Relaxed structures: In2Al2As2SbP

The amount of Si in In2Al2As2SbP was varied, by putting it in place of one As atom (site 2 of 2) in cells of 32 and 16 atoms. In each cell the atoms and the lattice relaxed.

Si substituting for As (site 2 of 2) in In2Al2As2SbP (Pm), 12.5% Si, relaxed in PBE (VASP):
32
Lattice="0 -8.4895 6.0334 8.4563 0.0049 6.0404 -8.4563 0.0049 6.0404" pbc="T T T"
In 0 -3.139 4.55
Si 0 -5.362 5.895
P -4.225 -1.008 6.146
P 0 -1.012 6.138
P 4.225 -1.008 6.146
Al -6.338 -1.084 7.423
Al -2.107 -1.095 7.414
Al 2.107 -1.095 7.414
Al 6.338 -1.084 7.423
In -2.037 -5.27 7.48
In 2.037 -5.27 7.48
As -6.359 -3.022 8.937
As -2.121 -3.043 8.929
As 2.121 -3.043 8.929
As 6.359 -3.022 8.937
Sb -2.122 -7.54 9.155
Sb 2.122 -7.54 9.155
In -4.237 -3.061 10.53
In 0 -3.056 10.526
In 4.237 -3.061 10.53
Al -4.23 -7.533 10.784
Al 0 -7.549 10.768
Al 4.23 -7.533 10.784
As -4.234 -5.338 11.978
As 0 -5.347 11.957
As 4.234 -5.338 11.978
P 0 -1.021 12.191
In -2.11 -5.262 13.578
In 2.11 -5.262 13.578
Sb -2.11 -7.562 15.205
Sb 2.11 -7.562 15.205
Al 0 -7.535 16.846

Si substituting for As (site 2 of 2) in In2Al2As2SbP (Pm), 25% Si, relaxed in PBE (VASP):
16
Lattice="-4.2014 -0.0072 -6.0837 4.2014 -0.0072 -6.0837 0 -8.47 -0.0104" pbc="T T T"
P 0 -1.051 -12.068
Sb -2.11 -7.547 -9.033
Sb 2.11 -7.547 -9.033
In 0 -3.065 -7.657
Al 0 -7.524 -7.396
As 0 -5.336 -6.183
P 0 -1.019 -5.981
Al -2.107 -1.093 -4.705
Al 2.107 -1.093 -4.705
In -2.178 -5.247 -4.611
In 2.178 -5.247 -4.611
As -2.075 -3.023 -3.164
As 2.075 -3.023 -3.164
In 0 -3.142 -1.503
Al 0 -7.54 -1.293
Si 0 -5.365 -0.148
